CuAlF4 (Cmmm)

CuAlF4 was derived from CuInF4 (Cmmm; itself made from FeF2 by substitution) by replacing In by Al.

We optimised the atoms and lattice with plane-wave PBEsol in GPAW, keeping the symmetry. We then ran PW91 (VASP) on the result. For comparison we relaxed it with the machine-learned potential SevenNet-l3i5.

Computing times, on virtual CPUs of a shared server
Method | k-points | One run
PBEsol (GPAW) | 8×8×11 | 2.9 min on 2 CPUs
PW91 (VASP) | 8×8×11 | not given
SevenNet-l3i5 | n/a | under 1 s on 1 CPU
One run is the wall time to compute the 6-atom cell from scratch, at fixed geometry with those k-points, plus any analysis of its bands, orbitals and charges, which differs between methods.

The cell's proportions changed by 24% as it relaxed. A machine-learned potential finds that this structure, once disturbed, distorts and gains at least 50 meV per atom.

data_CuAlF4
_symmetry_space_group_name_H-M 'Cmmm'
_symmetry_Int_Tables_number 65
_cell_length_a 6.776
_cell_length_b 7.553
_cell_length_c 2.838
_cell_angle_alpha 90
_cell_angle_beta 90
_cell_angle_gamma 90
loop_
_atom_site_label
_atom_site_fract_x
_atom_site_fract_y
_atom_site_fract_z
F1 0 0.3406 0
F2 0.2361 0 0.5
Cu1 0 0 0
Al1 0 0.5 0.5

Al has 6 F at 1.79 to 1.86 Å.

Method | Band gap (eV) | Formation energy (eV/atom) | Volume per atom (Å³) | Harmonic-mean electron mass (m_e)
PBEsol | 0.51 | −2.509 | 12.11 | 0.661
SevenNet-l3i5 | n/a | −2.620 | 12.51 | n/a
PW91 | 0.62 | n/a | n/a | 0.661

In PBEsol the gap is nearly direct; the valence edge is mainly Cu d; the conduction edge is mainly Cu s, Cu d and F s.

At 0 K, SevenNet-l3i5 finds it unstable against strain.